In4Se3S3 (Cm)

This crystal was modelled from In2S3 (Cm) by replacing 50% of the S by Se in an ordered pattern.

How was it computed?
r2SCAN+D3(BJ): meta-GGA DFT (our DFT code), gave the structure
HSE06+D3(BJ): hybrid DFT (our DFT code), relaxed for itself
rVV10: plane-wave DFT (our DFT code), relaxed for itself

Computing times, on virtual CPUs of a shared AMD EPYC server
Method | k-points | One run
r2SCAN+D3(BJ) (our DFT code) | 7×4×7 | 2.8 min on 1 CPU
r2SCAN+D3(BJ) (GPAW) | 7×4×7 | not given
rVV10 (our DFT code) | 7×4×7 | 2.2 min on 1 CPU
r2SCAN+D3(BJ)-ATM (our DFT code) | 7×4×7 | 2.8 min on 2 CPUs
RS-DDH (our DFT code) | 4×2×4 | 73 s on 2 CPUs
HSE06+D3(BJ) (our DFT code) | 4×3×4 | 1.9 min on 2 CPUs
One run is the wall time to compute the 10-atom cell from scratch, at fixed geometry with those k-points, plus any analysis of its bands, orbitals and charges, which differs between methods. One run of RS-DDH (our DFT code) leaves out the run for its permittivity. Semilocal runs correct the energies, forces and stresses of HSE06+D3(BJ) (our DFT code) for a coarse k-mesh, and a single run's time leaves them out.

The formation energy's elemental references include the S8 molecule. HSE06+D3(BJ) (our DFT code): In tests on layered crystals, this functional made a layer's own lattice about 1% too small, and put the layers about 3% too close. The HSE06+D3(BJ) k-mesh is coarse, which can put its gap about 0.05 eV off.

Where are the atoms?
The crystal is monoclinic (Cm). Its primitive cell in POSCAR format:
In4Se3S3
1.0
0 3.8617 0
6.8281 0 0.0276
-0.9529 -1.9308 -9.2973
Se S In
3 3 4
Direct
0.5752 0.1947 0.1503
0.9038 0.3776 0.8076
0.7336 0.9276 0.4672
0.0684 0.7029 0.1368
0.4052 0.8804 0.8104
0.2374 0.4202 0.4748
0.9991 0.9991 0.9982
0.5087 0.5085 0.0174
0.7976 0.6089 0.5952
0.3077 0.1201 0.6154

What does the calculation predict?
Property | r2SCAN+D3(BJ) | HSE06+D3(BJ) | rVV10
Band gap (eV) | 1.17 | 1.42 | 0.47
Formation energy (eV/atom) | −0.743 | −0.706 | −0.556
Volume per atom (Å³) | 24.50 | 23.32 | 25.47
Harmonic-mean electron mass (m_e) | n/a | n/a | 0.098
Harmonic-mean hole mass (m_e) | 0.79 | 0.61 | 0.68

In r2SCAN+D3(BJ) the gap is indirect; the valence edge is mainly Se p and S p; the conduction edge is mainly In s and S p.

What is known of its stability?
At 0 K, r2SCAN+D3(BJ) finds a vibration that is very soft or unstable. Its r2SCAN+D3(BJ) energy of mixing from In2S3 and In2Se3 in the Cm structure is +6 meV/atom.